Relaxed structures: YAgHfS4

The amount of Ta in YAgHfS4 was varied, by putting it in place of one Hf atom in cells of 56 and 28 atoms. In each cell the atoms and the lattice relaxed.

YAgHfS4 (Imma), relaxed in HISS:
{"group": "Imma", "cell": {"a": 7.568, "b": 7.903, "c": 11.021}, "sites": [["Ag", "4e", 0, 0.25, 0.6277], ["Hf", "4c", 0.25, 0.25, 0.25], ["S", "8h", 0, 0.0291, 0.2482], ["S", "8i", 0.2417, 0.25, 0.0208], ["Y", "4a", 0, 0, 0]]}

YAgHfS4 (Imma), relaxed in HSE06:
{"group": "Imma", "cell": {"a": 7.577, "b": 7.91, "c": 11.032}, "sites": [["Ag", "4e", 0, 0.25, 0.6277], ["Hf", "4c", 0.25, 0.25, 0.25], ["S", "8h", 0, 0.0285, 0.2484], ["S", "8i", 0.2421, 0.25, 0.0205], ["Y", "4a", 0, 0, 0]]}

Ta substituting for Hf in YAgHfS4 (Imma), 12.5% Ta, spin-polarized, relaxed in r2SCAN:
{"group": "C2/m", "cell": {"a": 15.036, "b": 15.814, "c": 13.299, "beta": 124.37}, "sites": [["Ag", "4i", 0.1845, 0.5, 0.1215], ["Ag", "4i", 0.1853, 0, 0.1189], ["Ag", "8j", 0.1834, 0.2486, 0.6172], ["Hf", "2c", 0, 0, 0.5], ["Hf", "4e", 0.25, 0.25, 0], ["Hf", "4g", 0, 0.2507, 0], ["Hf", "4i", 0.2452, 0.5, 0.5012], ["S", "4i", 0.1111, 0.5, 0.7233], ["S", "4i", 0.1124, 0, 0.7311], ["S", "4i", 0.1299, 0.5, 0.2704], ["S", "4i", 0.1323, 0, 0.2682], ["S", "8j", 0.1127, 0.2507, 0.2309], ["S", "8j", 0.122, 0.3889, 0.5009], ["S", "8j", 0.1242, 0.3619, 0.9977], ["S", "8j", 0.1244, 0.139, 0.9992], ["S", "8j", 0.1256, 0.1102, 0.4988], ["S", "8j", 0.1325, 0.2494, 0.7696], ["Ta", "2d", 0, 0.5, 0.5], ["Y", "8j", 0, 0.374, 0.748], ["Y", "8j", 0.0009, 0.1249, 0.2511]]}

Ta substituting for Hf in YAgHfS4 (Imma), 12.5% Ta, spin-polarized, relaxed in PBEsol (doubtful):
{"group": "C2/m", "cell": {"a": 14.807, "b": 15.566, "c": 13.147, "beta": 124.21}, "sites": [["Ag", "4i", 0.1842, 0.5, 0.1203], ["Ag", "4i", 0.1856, 0, 0.1194], ["Ag", "8j", 0.1838, 0.2498, 0.6177], ["Hf", "2c", 0, 0, 0.5], ["Hf", "4e", 0.25, 0.25, 0], ["Hf", "4g", 0, 0.2506, 0], ["Hf", "4i", 0.2482, 0.5, 0.5008], ["S", "4i", 0.1129, 0.5, 0.724], ["S", "4i", 0.1142, 0, 0.7313], ["S", "4i", 0.1316, 0.5, 0.2697], ["S", "4i", 0.1339, 0, 0.2687], ["S", "8j", 0.1144, 0.2507, 0.2318], ["S", "8j", 0.1206, 0.3882, 0.5011], ["S", "8j", 0.1245, 0.3637, 0.9983], ["S", "8j", 0.1247, 0.137, 0.9998], ["S", "8j", 0.126, 0.1126, 0.4993], ["S", "8j", 0.1333, 0.2496, 0.7686], ["Ta", "2d", 0, 0.5, 0.5], ["Y", "8j", 0.0002, 0.1249, 0.25], ["Y", "8j", 0.0004, 0.3743, 0.7491]]}

Ta substituting for Hf in YAgHfS4 (Imma), 12.5% Ta, spin-polarized, relaxed in HISS:
{"group": "C2/m", "cell": {"a": 15.08, "b": 15.834, "c": 13.324, "beta": 124.39}, "sites": [["Ag", "4i", 0.1855, 0.5, 0.123], ["Ag", "4i", 0.1857, 0, 0.1207], ["Ag", "8j", 0.1844, 0.2492, 0.6191], ["Hf", "2c", 0, 0, 0.5], ["Hf", "4e", 0.25, 0.25, 0], ["Hf", "4g", 0, 0.2508, 0], ["Hf", "4i", 0.2465, 0.5, 0.501], ["S", "4i", 0.1094, 0.5, 0.7223], ["S", "4i", 0.1108, 0, 0.73], ["S", "4i", 0.1293, 0.5, 0.271], ["S", "4i", 0.1313, 0, 0.2694], ["S", "8j", 0.1109, 0.2506, 0.2299], ["S", "8j", 0.1223, 0.3901, 0.5], ["S", "8j", 0.1238, 0.361, 0.9968], ["S", "8j", 0.124, 0.1399, 0.9986], ["S", "8j", 0.1249, 0.1096, 0.4981], ["S", "8j", 0.1318, 0.2494, 0.7705], ["Ta", "2d", 0, 0.5, 0.5], ["Y", "8j", 0.0001, 0.3741, 0.2523], ["Y", "8j", 0.0006, 0.1249, 0.2507]]}

Ta substituting for Hf in YAgHfS4 (Imma), 12.5% Ta, spin-polarized, relaxed in HSE06:
{"group": "C2/m", "cell": {"a": 15.075, "b": 15.853, "c": 13.332, "beta": 124.36}, "sites": [["Ag", "4i", 0.1854, 0.5, 0.1231], ["Ag", "4i", 0.1855, 0, 0.1201], ["Ag", "8j", 0.1841, 0.2485, 0.6187], ["Hf", "2c", 0, 0, 0.5], ["Hf", "4e", 0.25, 0.25, 0], ["Hf", "4g", 0, 0.2508, 0], ["Hf", "4i", 0.2452, 0.5, 0.5012], ["S", "4i", 0.1098, 0.5, 0.7223], ["S", "4i", 0.1111, 0, 0.7304], ["S", "4i", 0.1292, 0.5, 0.271], ["S", "4i", 0.1316, 0, 0.2689], ["S", "8j", 0.1114, 0.2507, 0.2303], ["S", "8j", 0.1217, 0.3894, 0.5004], ["S", "8j", 0.1239, 0.3614, 0.997], ["S", "8j", 0.124, 0.1396, 0.9986], ["S", "8j", 0.1252, 0.1097, 0.4981], ["S", "8j", 0.1319, 0.2494, 0.7702], ["Ta", "2d", 0, 0.5, 0.5], ["Y", "8j", 0.0001, 0.374, 0.7478], ["Y", "8j", 0.0009, 0.1249, 0.251]]}

Ta substituting for Hf in YAgHfS4 (Imma), 25% Ta, relaxed in r2SCAN:
{"group": "P2/m", "cell": {"a": 7.447, "b": 7.919, "c": 10.972, "beta": 90.14}, "sites": [["Ag", "2m", 0.2494, 0, 0.8858], ["Ag", "2n", 0.2504, 0.5, 0.6184], ["Hf", "1c", 0, 0, 0.5], ["Hf", "1e", 0.5, 0.5, 0], ["Hf", "1g", 0.5, 0, 0.5], ["S", "2m", 0.0029, 0, 0.2692], ["S", "2m", 0.4951, 0, 0.2683], ["S", "2n", 0.0001, 0.5, 0.2235], ["S", "2n", 0.4931, 0.5, 0.2302], ["S", "4o", 0.2431, 0.2801, 0.9998], ["S", "4o", 0.2498, 0.2243, 0.4977], ["Ta", "1b", 0, 0.5, 0], ["Y", "4o", 0.2486, 0.2488, 0.2483]]}

Ta substituting for Hf in YAgHfS4 (Imma), 25% Ta, relaxed in PBEsol:
{"group": "P2/m", "cell": {"a": 7.35, "b": 7.819, "c": 10.829, "beta": 90.12}, "sites": [["Ag", "2m", 0.2497, 0, 0.8854], ["Ag", "2n", 0.2501, 0.5, 0.6179], ["Hf", "1c", 0, 0, 0.5], ["Hf", "1e", 0.5, 0.5, 0], ["Hf", "1g", 0.5, 0, 0.5], ["S", "2m", 0.0011, 0, 0.2677], ["S", "2m", 0.497, 0, 0.2668], ["S", "2n", 0.002, 0.5, 0.7751], ["S", "2n", 0.4954, 0.5, 0.2314], ["S", "4o", 0.2429, 0.2777, 0.9987], ["S", "4o", 0.2498, 0.227, 0.4987], ["Ta", "1b", 0, 0.5, 0], ["Y", "4o", 0.2485, 0.249, 0.2487]]}

Ta substituting for Hf in YAgHfS4 (Imma), 25% Ta, relaxed in HSE06:
{"group": "P2/m", "cell": {"a": 7.456, "b": 7.947, "c": 10.993, "beta": 90.18}, "sites": [["Ag", "2m", 0.2495, 0, 0.8858], ["Ag", "2n", 0.2514, 0.5, 0.6196], ["Hf", "1c", 0, 0, 0.5], ["Hf", "1e", 0.5, 0.5, 0], ["Hf", "1g", 0.5, 0, 0.5], ["S", "2m", 0.0043, 0, 0.27], ["S", "2m", 0.4932, 0, 0.2689], ["S", "2n", 0.0019, 0.5, 0.2227], ["S", "2n", 0.4901, 0.5, 0.23], ["S", "4o", 0.2429, 0.2815, 0.9996], ["S", "4o", 0.2498, 0.2229, 0.4967], ["Ta", "1b", 0, 0.5, 0], ["Y", "4o", 0.2481, 0.2485, 0.2472]]}
